InGa5Sb6 (R3)

InGa5Sb6 was derived from InGa5P6 (R3; itself made from GaP by substitution) by replacing P by Sb.

PBEsol: plane-wave DFT (VASP), gave the structure
SevenNet-0: machine-learned potential, relaxed for itself
r2SCAN: meta-GGA DFT (GPAW), at the PBEsol geometry

Computing times, on virtual CPUs of a shared server
Method | k-points | One run
PBEsol (VASP) | 4×4×4 | not given
r2SCAN (GPAW) | 4×4×4 | 9.7 min on 8 CPUs
SevenNet-0 | n/a | under 1 s on 1 CPU
One run is the wall time to compute the 12-atom cell from scratch, at fixed geometry with those k-points, plus any analysis of its bands, orbitals and charges, which differs between methods.

Band gap (eV): PBEsol gives 0.00, r2SCAN gives 0.24
Formation energy (eV/atom): PBEsol gives −0.095, SevenNet-0 gives −0.131
Volume per atom (Å³): PBEsol gives 29.51, SevenNet-0 gives 31.09
Bulk modulus (GPa): SevenNet-0 gives 39

It has no band gap in PBEsol.

At 0 K, SevenNet-0 finds no imaginary vibration at the zone centre.

data_InGa5Sb6
_symmetry_space_group_name_H-M 'R3'
_symmetry_Int_Tables_number 146
_cell_length_a 7.545
_cell_length_b 7.545
_cell_length_c 21.546
_cell_angle_alpha 90
_cell_angle_beta 90
_cell_angle_gamma 120
loop_
_atom_site_label
_atom_site_fract_x
_atom_site_fract_y
_atom_site_fract_z
Sb1 0.3298 0.0138 0.2899
Sb2 0 0 0.1219
Sb3 0 0 0.7961
Sb4 0 0 0.4603
Ga1 0.3292 0.0005 0.1665
Ga2 0 0 0.998
Ga3 0 0 0.3361
In1 0 0 0.6663

In has 4 Sb at 2.79 to 2.80 Å; Ga has 4 Sb at 2.63 to 2.67 Å.